Relaxed structures: Sn2Ge3SSe4

In Sn2Ge3SSe4, every Ge atom was replaced by Zn or Cd. Each began in the structure of Sn2Ge3SSe4, and the atoms and the lattice relaxed within its symmetry.

Sn2Ge3SSe4 (R3m), relaxed in PBEsol (our DFT code):
{"group": "R3m", "cell": {"a": 3.997, "c": 50.016}, "sites": [["Ge", "3a", 0, 0, 0.2039], ["Ge", "3a", 0, 0, 0.3996], ["Ge", "3a", 0, 0, 0.6009], ["S", "3a", 0, 0, 0.6997], ["Se", "3a", 0, 0, 0.0945], ["Se", "3a", 0, 0, 0.2959], ["Se", "3a", 0, 0, 0.5019], ["Se", "3a", 0, 0, 0.8988], ["Sn", "3a", 0, 0, 0.003], ["Sn", "3a", 0, 0, 0.8018]]}

Sn2Ge3SSe4 (R3m), relaxed in vdW-DF2 (VASP) (doubtful: it relaxed to a cell whose proportions differ from the given one's by over 8%):
{"group": "R3m", "cell": {"a": 4.17, "c": 58.271}, "sites": [["Ge", "3a", 0, 0, 0.2063], ["Ge", "3a", 0, 0, 0.4027], ["Ge", "3a", 0, 0, 0.6041], ["S", "3a", 0, 0, 0.6963], ["Se", "3a", 0, 0, 0.0924], ["Se", "3a", 0, 0, 0.2938], ["Se", "3a", 0, 0, 0.4982], ["Se", "3a", 0, 0, 0.8959], ["Sn", "3a", 0, 0, 0.0057], ["Sn", "3a", 0, 0, 0.8046]]}

Sn2Ge3SSe4 (R3m), relaxed in r2SCAN (our DFT code) (doubtful: it relaxed to a cell whose proportions differ from the given one's by over 8%):
{"group": "R3m", "cell": {"a": 3.997, "c": 54.23}, "sites": [["Ge", "3a", 0, 0, 0.3972], ["Ge", "3a", 0, 0, 0.5981], ["Ge", "3a", 0, 0, 0.794], ["S", "3a", 0, 0, 0.3029], ["Se", "3a", 0, 0, 0.1032], ["Se", "3a", 0, 0, 0.5002], ["Se", "3a", 0, 0, 0.7063], ["Se", "3a", 0, 0, 0.9072], ["Sn", "3a", 0, 0, 0.1956], ["Sn", "3a", 0, 0, 0.9952]]}

Sn2Ge3SSe4 (R3m), relaxed in HSE06 (our DFT code):
{"group": "R3m", "cell": {"a": 4.004, "c": 53.261}, "sites": [["Ge", "3a", 0, 0, 0.3976], ["Ge", "3a", 0, 0, 0.5985], ["Ge", "3a", 0, 0, 0.7944], ["S", "3a", 0, 0, 0.3024], ["Se", "3a", 0, 0, 0.103], ["Se", "3a", 0, 0, 0.4998], ["Se", "3a", 0, 0, 0.706], ["Se", "3a", 0, 0, 0.9069], ["Sn", "3a", 0, 0, 0.196], ["Sn", "3a", 0, 0, 0.9954]]}

Sn2Ge3SSe4 (R3m), relaxed in HISS (our DFT code) (doubtful: it relaxed to a cell whose proportions differ from the given one's by over 8%):
{"group": "R3m", "cell": {"a": 3.961, "c": 55.267}, "sites": [["Ge", "3a", 0, 0, 0.397], ["Ge", "3a", 0, 0, 0.5978], ["Ge", "3a", 0, 0, 0.7938], ["S", "3a", 0, 0, 0.3032], ["Se", "3a", 0, 0, 0.1036], ["Se", "3a", 0, 0, 0.5005], ["Se", "3a", 0, 0, 0.7068], ["Se", "3a", 0, 0, 0.9076], ["Sn", "3a", 0, 0, 0.195], ["Sn", "3a", 0, 0, 0.9947]]}

Sn2Cd3SSe4 (R3m), relaxed in PBEsol (our DFT code):
{"group": "R3m", "cell": {"a": 4.057, "c": 49.082}, "sites": [["Cd", "3a", 0, 0, 0.4007], ["Cd", "3a", 0, 0, 0.6023], ["Cd", "3a", 0, 0, 0.7985], ["S", "3a", 0, 0, 0.2979], ["Se", "3a", 0, 0, 0.0994], ["Se", "3a", 0, 0, 0.4972], ["Se", "3a", 0, 0, 0.7016], ["Se", "3a", 0, 0, 0.9033], ["Sn", "3a", 0, 0, 0.2002], ["Sn", "3a", 0, 0, 0.9989]]}

Sn2Cd3SSe4 (R3m), relaxed in vdW-DF2 (VASP):
{"group": "R3m", "cell": {"a": 4.272, "c": 52.038}, "sites": [["Cd", "3a", 0, 0, 0.2013], ["Cd", "3a", 0, 0, 0.3978], ["Cd", "3a", 0, 0, 0.5994], ["S", "3a", 0, 0, 0.702], ["Se", "3a", 0, 0, 0.0968], ["Se", "3a", 0, 0, 0.2986], ["Se", "3a", 0, 0, 0.5027], ["Se", "3a", 0, 0, 0.9007], ["Sn", "3a", 0, 0, 0.0011], ["Sn", "3a", 0, 0, 0.7997]]}

Sn2Cd3SSe4 (R3m), relaxed in r2SCAN (our DFT code):
{"group": "R3m", "cell": {"a": 4.099, "c": 49.801}, "sites": [["Cd", "3a", 0, 0, 0.2014], ["Cd", "3a", 0, 0, 0.3978], ["Cd", "3a", 0, 0, 0.5992], ["S", "3a", 0, 0, 0.702], ["Se", "3a", 0, 0, 0.0968], ["Se", "3a", 0, 0, 0.2984], ["Se", "3a", 0, 0, 0.503], ["Se", "3a", 0, 0, 0.9007], ["Sn", "3a", 0, 0, 0.001], ["Sn", "3a", 0, 0, 0.7998]]}

Sn2Cd3SSe4 (R3m), relaxed in HSE06 (our DFT code):
{"group": "R3m", "cell": {"a": 4.101, "c": 49.753}, "sites": [["Cd", "3a", 0, 0, 0.4007], ["Cd", "3a", 0, 0, 0.6022], ["Cd", "3a", 0, 0, 0.7988], ["S", "3a", 0, 0, 0.298], ["Se", "3a", 0, 0, 0.0993], ["Se", "3a", 0, 0, 0.497], ["Se", "3a", 0, 0, 0.7016], ["Se", "3a", 0, 0, 0.9032], ["Sn", "3a", 0, 0, 0.2002], ["Sn", "3a", 0, 0, 0.999]]}

Sn2Cd3SSe4 (R3m), relaxed in HISS (our DFT code):
{"group": "R3m", "cell": {"a": 4.089, "c": 49.661}, "sites": [["Cd", "3a", 0, 0, 0.4009], ["Cd", "3a", 0, 0, 0.6024], ["Cd", "3a", 0, 0, 0.7989], ["S", "3a", 0, 0, 0.2978], ["Se", "3a", 0, 0, 0.0992], ["Se", "3a", 0, 0, 0.4968], ["Se", "3a", 0, 0, 0.7016], ["Se", "3a", 0, 0, 0.9031], ["Sn", "3a", 0, 0, 0.2003], ["Sn", "3a", 0, 0, 0.9991]]}

Sn2Cd3SSe4 (R3m), held on the lattice of Sn2Ge3SSe4, relaxed in PBEsol (our DFT code):
{"group": "R3m", "cell": {"a": 3.995, "c": 50.093}, "sites": [["Cd", "3a", 0, 0, 0.2015], ["Cd", "3a", 0, 0, 0.3976], ["Cd", "3a", 0, 0, 0.5992], ["S", "3a", 0, 0, 0.7021], ["Se", "3a", 0, 0, 0.0968], ["Se", "3a", 0, 0, 0.2984], ["Se", "3a", 0, 0, 0.5029], ["Se", "3a", 0, 0, 0.9006], ["Sn", "3a", 0, 0, 0.001], ["Sn", "3a", 0, 0, 0.7999]]}

Sn2Cd3SSe4 (R3m), held on the lattice of Sn2Ge3SSe4, relaxed in vdW-DF2 (VASP) (doubtful: it relaxed to a cell whose proportions differ from the given one's by over 8%):
{"group": "R3m", "cell": {"a": 4.171, "c": 58.143}, "sites": [["Cd", "3a", 0, 0, 0.1966], ["Cd", "3a", 0, 0, 0.3928], ["Cd", "3a", 0, 0, 0.5939], ["S", "3a", 0, 0, 0.7076], ["Se", "3a", 0, 0, 0.1012], ["Se", "3a", 0, 0, 0.3019], ["Se", "3a", 0, 0, 0.5079], ["Se", "3a", 0, 0, 0.9046], ["Sn", "3a", 0, 0, 0.7964], ["Sn", "3a", 0, 0, 0.9971]]}

Sn2Cd3SSe4 (R3m), held on the lattice of Sn2Ge3SSe4, relaxed in r2SCAN (our DFT code) (doubtful: it relaxed to a cell whose proportions differ from the given one's by over 8%):
{"group": "R3m", "cell": {"a": 3.997, "c": 54.155}, "sites": [["Cd", "3a", 0, 0, 0.1998], ["Cd", "3a", 0, 0, 0.396], ["Cd", "3a", 0, 0, 0.597], ["S", "3a", 0, 0, 0.7042], ["Se", "3a", 0, 0, 0.0986], ["Se", "3a", 0, 0, 0.2994], ["Se", "3a", 0, 0, 0.505], ["Se", "3a", 0, 0, 0.902], ["Sn", "3a", 0, 0, 0.7987], ["Sn", "3a", 0, 0, 0.9993]]}

Sn2Cd3SSe4 (R3m), held on the lattice of Sn2Ge3SSe4, relaxed in HSE06 (our DFT code):
{"group": "R3m", "cell": {"a": 4.004, "c": 53.168}, "sites": [["Cd", "3a", 0, 0, 0.2001], ["Cd", "3a", 0, 0, 0.3964], ["Cd", "3a", 0, 0, 0.5977], ["S", "3a", 0, 0, 0.7036], ["Se", "3a", 0, 0, 0.0981], ["Se", "3a", 0, 0, 0.2992], ["Se", "3a", 0, 0, 0.5044], ["Se", "3a", 0, 0, 0.9017], ["Sn", "3a", 0, 0, 0.799], ["Sn", "3a", 0, 0, 0.9999]]}

Sn2Cd3SSe4 (R3m), held on the lattice of Sn2Ge3SSe4, relaxed in HISS (our DFT code) (doubtful: it relaxed to a cell whose proportions differ from the given one's by over 8%):
{"group": "R3m", "cell": {"a": 3.963, "c": 55.103}, "sites": [["Cd", "3a", 0, 0, 0.1979], ["Cd", "3a", 0, 0, 0.394], ["Cd", "3a", 0, 0, 0.5949], ["S", "3a", 0, 0, 0.7064], ["Se", "3a", 0, 0, 0.1002], ["Se", "3a", 0, 0, 0.3007], ["Se", "3a", 0, 0, 0.5071], ["Se", "3a", 0, 0, 0.9037], ["Sn", "3a", 0, 0, 0.7974], ["Sn", "3a", 0, 0, 0.9978]]}
